Computed properties of Ti4CdSnC2 (P-6m2)

This crystal was modelled from Zr4CdSnC2 (P-6m2; itself made from Zr2TlC by substitution) by replacing Zr by Ti.

Method
VASP relaxed the cell in LDA, with PBE PAW potentials (C, Ti_sv, Cd, Sn_d), a 520 eV cutoff, Gaussian smearing of 0.1 eV. A copy was also relaxed with the machine-learned potential SevenNet-l3i5.

Computing times, on virtual CPUs of a shared server
Method | k-points | One run
LDA (VASP) | 13×13×3 | 2.9 min on 1 CPU
TPSS (VASP) | 13×13×3 | 19 min on 2 CPUs
SevenNet-l3i5 | n/a | under 1 s on 1 CPU
One run is the wall time to compute the 8-atom cell from scratch, at fixed geometry with those k-points, plus any analysis of its bands, orbitals and charges, which differs between methods.

The density of states is a broadened average over interpolated bands, and can be 20% or more from the value at the Fermi level itself. The formation energy's elemental references include diamond-cubic C.

Structure
data_Ti4CdSnC2
_symmetry_space_group_name_H-M 'P-6m2'
_symmetry_Int_Tables_number 187
_cell_length_a 3.082
_cell_length_b 3.082
_cell_length_c 13.804
_cell_angle_alpha 90
_cell_angle_beta 90
_cell_angle_gamma 120
loop_
_atom_site_label
_atom_site_fract_x
_atom_site_fract_y
_atom_site_fract_z
C1 0.3333 0.6667 0.2525
Ti1 0.6667 0.3333 0.3334
Ti2 0 0 0.1732
Cd1 0.6667 0.3333 0
Sn1 0 0 0.5

Properties
Formation energy (eV/atom): LDA gives −0.732, SevenNet-l3i5 gives −0.701
Volume per atom (Å³): LDA gives 14.19, SevenNet-l3i5 gives 15.17
Bulk modulus (GPa): SevenNet-l3i5 gives 118
Density of states at E_F (states/eV per atom): LDA gives 0.42

It has no band gap in LDA, and the states at the Fermi level are mainly Ti d.

Stability
At 0 K, SevenNet-l3i5 finds no imaginary vibration in a supercell of 32 atoms.